Crystal record: NbW2Mo (P4/mmm)

The starting structure is that of Nb (Im-3m), with 1/2 of the Nb replaced by W and 1/4 of the Nb replaced by Mo in one ordered arrangement.

The DFT code relaxed the cell in PBEsol, with the DFT code's soft PAW datasets, plane waves to 420 eV, Gaussian smearing of 0.1 eV. A copy was also relaxed with the machine-learned potential PET-MAD-S 1.6.

Computing times, on virtual CPUs of a shared Intel Xeon (Granite Rapids) server
Method | k-points | One run
PBEsol | 9×9×12 | 25 s on 1 CPU
r2SCAN | 9×9×12 | 54 s on 1 CPU
PET-MAD-S 1.6 | n/a | under 1 s on 1 CPU
One run is the wall time to compute the 4-atom cell from scratch, at fixed geometry with those k-points, plus any analysis of its bands, orbitals and charges, which differs between methods.

The plasma energy is the unscreened one, from the bands' slopes on the Fermi surface, which was sampled on a fine grid of its own, and not on the k-mesh. It is not the plasmon's energy, which is shifted by transitions between bands. Among metals that have been measured, Drude fits to optical data mostly come within 10% of such values for simple and noble metals. They are up to about 40% lower for transition metals and their compounds, and lower still for strongly correlated ones. The mean over directions is a root mean square. Spin-orbit coupling can matter with W: in tests on metals with 5d elements, it lowered the plasma energy by 5% typically and 17% at most. The resistivity is only the part that phonons cause in a perfect, ordered crystal, by the Boltzmann equation with harmonic phonons and no thermal expansion. In tests, half of 39 compounds measured 1.2 to 2 times PBEsol's, in part from their defects. A third measured more, carbides often several times as much, and a few somewhat less. Spin-orbit coupling is left out, and can matter with W: in tests with Ta, W, Re, Ir and Pt, leaving it out put the resistivity 4 to 36% low. The mean over directions is the inverse of the mean conductivity, and is near a polycrystal's value.

{"space_group": "P4/mmm (No. 123)", "abc_angstrom": [4.486, 4.486, 3.174], "angles": [90, 90, 90], "sites": [["Nb", "1c", 0.5, 0.5, 0], ["Mo", "1a", 0, 0, 0], ["W", "2e", 0, 0.5, 0.5]]}

Property | PBEsol | PET-MAD-S 1.6
Formation energy (eV/atom) | −0.056 | −0.008
Volume per atom (Å³) | 15.97 | 16.38
Resistivity from phonons at 300 K (mean over directions), in μΩ cm | 4.07 | n/a
Drude plasma energy (mean over directions), in eV | 7.29 | n/a

It has no band gap in PBEsol, and the states at the Fermi level are mainly W d and Mo d.

At 0 K, PBEsol finds no imaginary vibration in a supercell of 108 atoms.